Relaxed structures: Ag2Cu2In

Films of Ag2Cu2In were cut with (11-20) or (10-11) faces. Each has the bulk's composition, and bare surfaces. Indices refer to the conventional cell of the ordered crystal (R-3m). The in-plane lattice was held at the bulk's, and all atoms relaxed.

The (11-20) surface of Ag2Cu2In (R-3m), 10.1 Å film, relaxed in r2SCAN:
35
Lattice="11.2288 0.0023 0 -0.7644 5.0129 0 0 0 21.6993" pbc="T T F"
In -0.382 2.506 5.653
Ag 8.438 0.445 6.602
Ag 2.026 4.57 6.602
In 0 0 7.206
Cu 4.487 1.544 7.199
Cu 5.978 3.472 7.199
Ag 2.106 2.082 7.888
Ag 8.358 2.933 7.888
Cu 6.471 0.938 8.323
Cu 3.993 4.077 8.323
In -0.382 2.506 9.111
Ag 8.761 0.373 9.419
Ag 1.704 4.642 9.419
Cu 4.391 1.581 9.613
Cu 6.074 3.434 9.613
In 0 0 10.85
Cu 6.465 0.91 10.85
Ag 2.086 2.154 10.85
Ag 8.378 2.861 10.85
Cu 4 4.106 10.85
Cu 4.391 1.581 12.087
Cu 6.074 3.434 12.087
Ag 8.761 0.373 12.28
Ag 1.704 4.642 12.28
In -0.382 2.506 12.588
Cu 6.471 0.938 13.376
Cu 3.993 4.077 13.376
Ag 2.106 2.082 13.811
Ag 8.358 2.933 13.811
In 0 0 14.493
Cu 4.487 1.544 14.5
Cu 5.978 3.472 14.5
Ag 8.438 0.445 15.097
Ag 2.026 4.57 15.097
In -0.382 2.506 16.046

The (11-20) surface of Ag2Cu2In (R-3m), 10.1 Å film, relaxed in PBEsol:
35
Lattice="11.1068 0 0 -0.7571 4.9651 0 0 0 21.6993" pbc="T T F"
In -0.379 2.483 5.753
Ag 8.382 0.456 6.635
Ag 1.968 4.509 6.635
Cu 4.43 1.516 7.198
Cu 5.92 3.449 7.198
In 0 0 7.318
Ag 2.077 2.054 7.921
Ag 8.273 2.911 7.921
Cu 6.409 0.934 8.33
Cu 3.941 4.031 8.33
In -0.379 2.483 9.156
Ag 8.676 0.371 9.43
Ag 1.674 4.594 9.43
Cu 4.334 1.563 9.612
Cu 6.016 3.402 9.612
In 0 0 10.85
Cu 6.402 0.905 10.85
Ag 2.052 2.129 10.85
Ag 8.298 2.836 10.85
Cu 3.948 4.06 10.85
Cu 4.334 1.563 12.087
Cu 6.016 3.402 12.087
Ag 8.676 0.371 12.269
Ag 1.674 4.594 12.269
In -0.379 2.483 12.544
Cu 6.409 0.934 13.369
Cu 3.941 4.031 13.369
Ag 2.077 2.054 13.778
Ag 8.273 2.911 13.778
In 0 0 14.381
Cu 4.43 1.516 14.501
Cu 5.92 3.449 14.501
Ag 8.382 0.456 15.064
Ag 1.968 4.509 15.064
In -0.379 2.483 15.946
